Relaxed structures: Ga3Al5N7As

One point defect at a time was put into Ga3Al5N7As: N vacancy (site 6 of 7); Al vacancy (site 5 of 5); Ga vacancy (site 1 of 3). The perfect cell has 32 atoms. Its lattice was held, and the atoms relaxed.

A neutral N vacancy (site 6 of 7) in Ga3Al5N7As (Cm), 32-atom cell, relaxed in r2SCAN:
31
Lattice="0 -6.4827 0 1.4748 3.2414 -5.4042 9.4442 1.6207 5.4229" pbc="T T T"
N 3.125 -1.619 -3.945
N 3.12 1.62 -3.943
Al 3.524 -3.241 -2.911
Al 3.513 0 -2.899
N 5.463 -0.004 -2.37
N 5.465 3.245 -2.375
N 2.23 -3.241 -1.418
N 2.249 0 -1.388
Al 5.947 -3.23 -0.598
Al 5.941 -0.012 -0.594
Al 2.316 -4.861 -0.365
Al 2.305 -1.621 -0.364
N 7.684 -0.013 0.112
N 7.688 3.253 0.11
As 4.581 -1.625 0.229
As 4.598 1.625 0.215
Ga 10.59 -0.054 1.049
Ga 10.586 3.296 1.053
Al 7.965 -1.621 1.17
Al 7.928 1.62 1.153
N 9.735 1.62 1.681
Ga 4.918 -4.86 2.439
Ga 4.918 -1.623 2.451
N 6.924 -1.621 2.813
N 6.894 1.62 2.804
Al 9.852 -1.622 3.553
Al 9.884 1.621 3.561
Ga 7.315 -3.25 3.87
Ga 7.318 0.008 3.869
N 9.197 -3.247 4.37
N 9.2 0.005 4.371

A neutral N vacancy (site 6 of 7) in Ga3Al5N7As (Cm), 32-atom cell, relaxed in PBEsol:
31
Lattice="0 -6.4566 0 1.477 3.2283 -5.4185 9.4728 1.6142 5.4413" pbc="T T T"
N 3.132 -1.612 -3.96
N 3.131 1.611 -3.957
Al 3.536 -3.227 -2.92
Al 3.527 -0.002 -2.907
N 5.469 -0.006 -2.374
N 5.47 3.235 -2.379
N 2.234 -3.228 -1.434
N 2.258 0 -1.401
Al 5.978 -3.219 -0.6
Al 5.971 -0.008 -0.595
Al 2.3 -4.84 -0.373
Al 2.298 -1.617 -0.371
N 7.716 -0.013 0.121
N 7.72 3.242 0.119
As 4.583 -1.618 0.237
As 4.592 1.62 0.221
Ga 10.627 -0.066 1.051
Ga 10.628 3.293 1.053
Al 7.983 -1.614 1.193
Al 7.952 1.614 1.164
N 9.768 1.614 1.682
Ga 4.936 -4.84 2.454
Ga 4.933 -1.616 2.47
N 6.933 -1.614 2.834
N 6.913 1.614 2.819
Al 9.875 -1.615 3.544
Al 9.914 1.614 3.565
Ga 7.342 -3.237 3.891
Ga 7.345 0.008 3.89
N 9.229 -3.235 4.39
N 9.231 0.007 4.391

A neutral Al vacancy (site 5 of 5) in Ga3Al5N7As (Cm), 32-atom cell, relaxed in r2SCAN:
31
Lattice="0 -6.4827 0 1.4748 3.2414 -5.4042 9.4442 1.6207 5.4229" pbc="T T T"
N 3.102 -1.607 -3.943
N 3.123 1.609 -3.936
Al 3.442 -3.232 -2.909
Al 3.485 -0.008 -2.904
N 5.422 -0.026 -2.355
N 5.406 3.266 -2.356
N 2.257 -0.004 -1.37
N 2.261 -3.236 -1.347
Al 6.034 -3.244 -0.61
Al 6.057 -0.003 -0.612
Al 2.242 -4.86 -0.354
Al 2.263 -1.622 -0.347
N 7.717 0.143 0.008
N 7.698 3.096 0.005
As 4.546 1.606 0.221
As 4.581 -1.611 0.26
Ga 10.578 -0.017 0.976
Ga 10.587 3.259 0.976
Al 7.954 1.622 1.124
N 9.935 -1.623 1.714
N 9.763 1.623 1.679
Ga 4.939 -4.866 2.46
Ga 4.908 -1.617 2.52
N 6.903 1.621 2.781
N 6.725 -1.619 3.032
Al 9.876 -1.617 3.538
Al 9.89 1.618 3.551
Ga 7.326 -3.258 3.859
Ga 7.318 0.02 3.865
N 9.235 -3.242 4.353
N 9.225 0.002 4.355

A neutral Al vacancy (site 5 of 5) in Ga3Al5N7As (Cm), 32-atom cell, relaxed in PBEsol:
31
Lattice="0 -6.4566 0 1.477 3.2283 -5.4185 9.4728 1.6142 5.4413" pbc="T T T"
N 3.109 -1.599 -3.956
N 3.129 1.602 -3.949
Al 3.454 -3.219 -2.918
Al 3.5 -0.008 -2.911
N 5.436 -0.027 -2.36
N 5.418 3.253 -2.361
N 2.268 -3.223 -1.36
N 2.264 -0.003 -1.381
Al 6.062 -3.229 -0.609
Al 6.088 -0.007 -0.61
Al 2.236 -4.84 -0.357
Al 2.251 -1.615 -0.353
N 7.752 0.127 0.023
N 7.731 3.099 0.019
As 4.549 1.596 0.22
As 4.573 -1.604 0.258
Ga 10.61 -0.016 0.983
Ga 10.619 3.245 0.985
Al 7.974 1.616 1.135
N 9.954 -1.616 1.718
N 9.79 1.617 1.686
Ga 4.96 -4.847 2.468
Ga 4.931 -1.611 2.529
N 6.925 1.615 2.795
N 6.748 -1.611 3.039
Al 9.902 -1.611 3.546
Al 9.917 1.612 3.561
Ga 7.348 -3.241 3.877
Ga 7.341 0.018 3.884
N 9.264 -3.229 4.376
N 9.256 0.002 4.379

A neutral Ga vacancy (site 1 of 3) in Ga3Al5N7As (Cm), 32-atom cell, relaxed in r2SCAN:
31
Lattice="0 -6.4827 0 1.4748 3.2414 -5.4042 9.4442 1.6207 5.4229" pbc="T T T"
N 3.103 -1.609 -3.976
N 3.02 1.672 -3.897
Al 3.492 0.018 -2.954
N 5.494 0.176 -2.888
Al 3.478 -3.164 -2.837
N 5.229 -2.85 -2.154
Al 6.594 0.822 -1.505
N 2.314 -0.085 -1.362
N 2.245 -3.234 -1.314
Al 5.782 -3.168 -0.466
Al 2.409 -4.893 -0.35
Al 2.441 -1.646 -0.229
N 7.655 -0.009 -0.002
As 4.764 1.159 0.055
N 7.58 3.223 0.139
As 4.521 -1.831 1.036
Ga 10.622 -0.03 0.996
Ga 10.572 3.257 1.007
Al 7.891 1.565 1.134
Al 7.739 -1.616 1.18
N 9.636 -1.61 1.712
N 9.72 1.593 1.692
Ga 4.909 -4.905 2.343
N 6.88 1.535 2.79
N 6.814 -1.763 2.984
Al 9.871 -1.629 3.613
Al 9.934 1.536 3.59
Ga 7.446 -3.412 3.901
Ga 7.219 -0.069 3.903
N 9.287 -3.315 4.386
N 9.129 -0.025 4.392

A neutral Ga vacancy (site 1 of 3) in Ga3Al5N7As (Cm), 32-atom cell, relaxed in PBEsol:
31
Lattice="0 -6.4566 0 1.477 3.2283 -5.4185 9.4728 1.6142 5.4413" pbc="T T T"
N 3.11 -1.606 -3.985
N 3.026 1.663 -3.914
Al 3.507 0.018 -2.961
Al 3.49 -3.162 -2.85
N 5.506 0.177 -2.895
N 5.257 -2.877 -2.171
Al 6.615 0.839 -1.514
N 2.323 -0.082 -1.372
N 2.258 -3.221 -1.323
Al 5.781 -3.16 -0.453
Al 2.416 -4.873 -0.346
Al 2.455 -1.637 -0.231
N 7.673 -0.007 -0.006
As 4.774 1.106 0.064
N 7.594 3.21 0.138
Ga 10.653 -0.029 1.005
Ga 10.602 3.244 1.013
As 4.54 -1.774 1.063
Al 7.907 1.559 1.138
Al 7.756 -1.604 1.183
N 9.66 -1.603 1.719
N 9.744 1.587 1.699
Ga 4.927 -4.879 2.356
N 6.899 1.531 2.802
N 6.835 -1.754 2.987
Al 9.9 -1.621 3.625
Al 9.963 1.53 3.601
Ga 7.472 -3.397 3.918
Ga 7.24 -0.067 3.921
N 9.317 -3.299 4.411
N 9.152 -0.024 4.415
